Trigonal Nb2WVS8 from first principles

This crystal was derived from Nb2WMoS8 (P3m1; itself made from WS2 by substitution) by replacing Mo by V.

How was it computed?
Structure relaxed by PBE+D3(BJ) in the program GPAW. Also run on that structure: rSCAN (Quantum ESPRESSO) and LDA (Quantum ESPRESSO).

Computing times, on virtual CPUs of a shared server
Method | k-points | One run
PBE+D3(BJ) (GPAW) | 10×10×1 | not given
LDA (Quantum ESPRESSO) | 10×10×1 | 4.6 min on 6 CPUs
rSCAN (Quantum ESPRESSO) | 10×10×1 | 7.3 min on 8 CPUs
One run is the wall time to compute the 12-atom cell from scratch, at fixed geometry with those k-points, plus any analysis of its bands, orbitals and charges, which differs between methods.

The density of states is a broadened average over interpolated bands, and can be 20% or more from the value at the Fermi level itself. The formation energy's elemental references include the S8 molecule. The spins were started parallel, and another order may lie lower.

What does the calculation predict?
Property | Method and value
Formation energy (eV/atom) | PBE+D3(BJ) gives −1.066
Spin moment per atom (μB) | PBE+D3(BJ) gives 0.08, rSCAN gives 0.08, LDA gives 0.04
Volume per atom (Å³) | PBE+D3(BJ) gives 17.88
Density of states within 0.4 eV of E_F (states/eV per atom) | PBE+D3(BJ) gives 0.47, rSCAN gives 0.40, LDA gives 0.54

It has no band gap in PBE+D3(BJ), and the states at the Fermi level are mainly Nb d, S p and V d.

Where are the atoms?
Trigonal, P3m1 (No. 156), with a = 3.225 Å, c = 23.822 Å
S 1b (1/3, 2/3, 0.3134), 1c (2/3, 1/3, 0.0624), 1b (1/3, 2/3, 0.4367), 1c (2/3, 1/3, 0.1924), 1b (1/3, 2/3, 0.8082), 1c (2/3, 1/3, 0.5558), 1b (1/3, 2/3, 0.9418), 1c (2/3, 1/3, 0.6894)
Nb 1b (1/3, 2/3, 0.6226), 1c (2/3, 1/3, 0.8749)
V 1c (2/3, 1/3, 0.3751)
W 1b (1/3, 2/3, 0.1274)